Relaxed structures: Li2Sn5

Films of Li2Sn5 with (100) faces were cut to different thicknesses. Each has the bulk's composition, and bare surfaces. The in-plane lattice was held at the bulk's, and all atoms relaxed.

Li2Sn5 (P4/mbm), relaxed in PBEsol (Quantum ESPRESSO):
{"group": "P4/mbm", "cell": {"a": 10.163, "c": 3.112}, "sites": [["Li", "4h", 0.174, 0.674, 0.5], ["Sn", "2d", 0, 0.5, 0], ["Sn", "8i", 0.0693, 0.2044, 0]]}

Li2Sn5 (P4/mbm), relaxed in vdW-DF-cx (SIESTA):
{"group": "P4/mbm", "cell": {"a": 10.288, "c": 3.148}, "sites": [["Li", "4h", 0.1742, 0.6742, 0.5], ["Sn", "2d", 0, 0.5, 0], ["Sn", "8i", 0.0692, 0.2041, 0]]}

The (100) surface of Li2Sn5 (P4/mbm), 5.1 Å film, relaxed in PBEsol (Quantum ESPRESSO):
7
Lattice="10.1643 0 0 0 3.112 0 0 0 17.1523" pbc="T T F"
Sn 5.741 0 7.235
Sn 2.763 0 7.284
Li 8.147 1.556 7.266
Sn 0 0 8.576
Sn 4.423 0 9.917
Sn 7.401 0 9.869
Li 2.017 1.556 9.887

The (100) surface of Li2Sn5 (P4/mbm), 5.1 Å film, relaxed in vdW-DF-cx (SIESTA):
7
Lattice="10.2888 0 0 0 3.1477 0 0 0 17.1523" pbc="T T F"
Sn 2.812 0 7.248
Sn 5.807 0 7.207
Li 8.256 1.574 7.211
Sn 0 0 8.576
Sn 4.482 0 9.945
Sn 7.477 0 9.905
Li 2.033 1.574 9.942

The (100) surface of Li2Sn5 (P4/mbm), 10.2 Å film, relaxed in PBEsol (Quantum ESPRESSO):
14
Lattice="10.1643 0 0 0 3.112 0 0 0 22.2297" pbc="T T F"
Sn 5.692 0 6.531
Li 8.199 1.556 7.039
Sn 3.235 0 8.129
Sn 0.155 0 8.342
Sn 7.041 0 9.257
Li 1.779 1.556 10.388
Sn 4.391 0 10.937
Sn 9.473 0 11.293
Li 6.861 1.556 11.842
Sn 1.959 0 12.972
Sn 5.237 0 13.888
Sn 8.317 0 14.1
Li 3.117 1.556 15.19
Sn 0.61 0 15.698

The (100) surface of Li2Sn5 (P4/mbm), 10.2 Å film, relaxed in vdW-DF-cx (SIESTA):
14
Lattice="10.2888 0 0 0 3.1477 0 0 0 22.2297" pbc="T T F"
Sn 5.757 0 6.447
Li 8.311 1.574 6.977
Sn 3.322 0 8.141
Sn 0.21 0 8.252
Sn 7.035 0 9.25
Li 1.81 1.574 10.364
Sn 4.422 0 11.019
Sn 9.566 0 11.211
Li 6.954 1.574 11.865
Sn 1.891 0 12.98
Sn 5.355 0 13.978
Sn 8.466 0 14.088
Li 3.166 1.574 15.253
Sn 0.613 0 15.783

The (100) surface of Li2Sn5 (P4/mbm), 15.2 Å film, relaxed in PBEsol (Quantum ESPRESSO):
21
Lattice="10.1643 0 0 0 3.112 0 0 0 27.307" pbc="T T F"
Sn 5.718 0 6.706
Li 8.211 1.556 7.029
Sn 3.053 0 7.957
Sn 0.032 0 8.43
Sn 7.157 0 9.339
Li 1.707 1.556 10.357
Sn 4.331 0 10.688
Sn 9.485 0 11.464
Li 6.86 1.556 11.867
Sn 2.032 0 12.997
Sn 5.082 0 13.654
Sn 8.132 0 14.31
Li 3.304 1.556 15.44
Sn 0.68 0 15.843
Sn 5.834 0 16.619
Li 8.457 1.556 16.95
Sn 3.008 0 17.968
Sn 10.132 0 18.877
Sn 7.111 0 19.35
Li 1.954 1.556 20.279
Sn 4.447 0 20.601

The (100) surface of Li2Sn5 (P4/mbm), 15.2 Å film, relaxed in vdW-DF-cx (SIESTA):
21
Lattice="10.2888 0 0 0 3.1477 0 0 0 27.307" pbc="T T F"
Sn 5.791 0 6.596
Li 8.329 1.574 6.891
Sn 3.101 0 7.886
Sn 0.029 0 8.372
Sn 7.22 0 9.282
Li 1.736 1.574 10.31
Sn 4.378 0 10.654
Sn 9.595 0 11.429
Li 6.947 1.574 11.852
Sn 2.047 0 12.985
Sn 5.144 0 13.654
Sn 8.241 0 14.322
Li 3.342 1.574 15.455
Sn 0.694 0 15.878
Sn 5.911 0 16.653
Li 8.553 1.574 16.997
Sn 3.069 0 18.025
Sn 10.26 0 18.935
Sn 7.188 0 19.421
Li 1.959 1.574 20.416
Sn 4.498 0 20.711
